Sr2CoPd3Ge4 (P-4m2)

Sr2CoPd3Ge4 was built from Sr2PtPd3Ga4 (P-4m2) by replacing Pt by Co, then replacing Ga by Ge.

PBEsol: plane-wave DFT (VASP), gave the structure
PET-OMat-S: machine-learned potential, relaxed for itself
MS-PBEl: meta-GGA DFT (VASP), at the PBEsol geometry
r2SCAN: meta-GGA DFT (GPAW), relaxed for itself

Computing times, on virtual CPUs of a shared Intel Xeon server
Method | k-points | One run
PBEsol (VASP) | 7×7×3 | not given
MS-PBEl (VASP) | 7×7×3 | not given
r2SCAN (GPAW) | 7×7×3 | 8.6 min on 8 CPUs
PET-OMat-S | n/a | under 1 s on 1 CPU
One run is the wall time to compute the 10-atom cell from scratch, at fixed geometry with those k-points, plus any analysis of its bands, orbitals and charges, which differs between methods.

MS-PBEl is a meta-GGA “made simple”, meant for molecules on metals. The density of states is a broadened average over interpolated bands, and can be 20% or more from the value at the Fermi level itself. The spins were started parallel, and another order may lie lower.

{"space_group": "P-4m2 (No. 115)", "abc_angstrom": [4.265, 4.265, 10.307], "angles": [90, 90, 90], "sites": [["Ge", "1c", 0.5, 0.5, 0.5], ["Ge", "1d", 0, 0, 0.5], ["Ge", "2g", 0.5, 0, 0.118], ["Sr", "2g", 0, 0.5, 0.2481], ["Pd", "1a", 0, 0, 0], ["Pd", "2g", 0.5, 0, 0.3666], ["Co", "1b", 0.5, 0.5, 0]]}

Formation energy (eV/atom): PBEsol gives −0.618, PET-OMat-S gives −0.582, r2SCAN gives −0.603
Spin moment per atom (μB): PBEsol gives 0.09, MS-PBEl gives 0.13, r2SCAN gives 0.15
Volume per atom (Å³): PBEsol gives 18.75, PET-OMat-S gives 19.72, r2SCAN gives 19.40
Bulk modulus (GPa): PET-OMat-S gives 83
Density of states at E_F (states/eV per atom): PBEsol gives 0.54, MS-PBEl gives 0.48, r2SCAN gives 0.48

It has no band gap in PBEsol.

At 0 K, PET-OMat-S finds no imaginary vibration in a supercell of 40 atoms.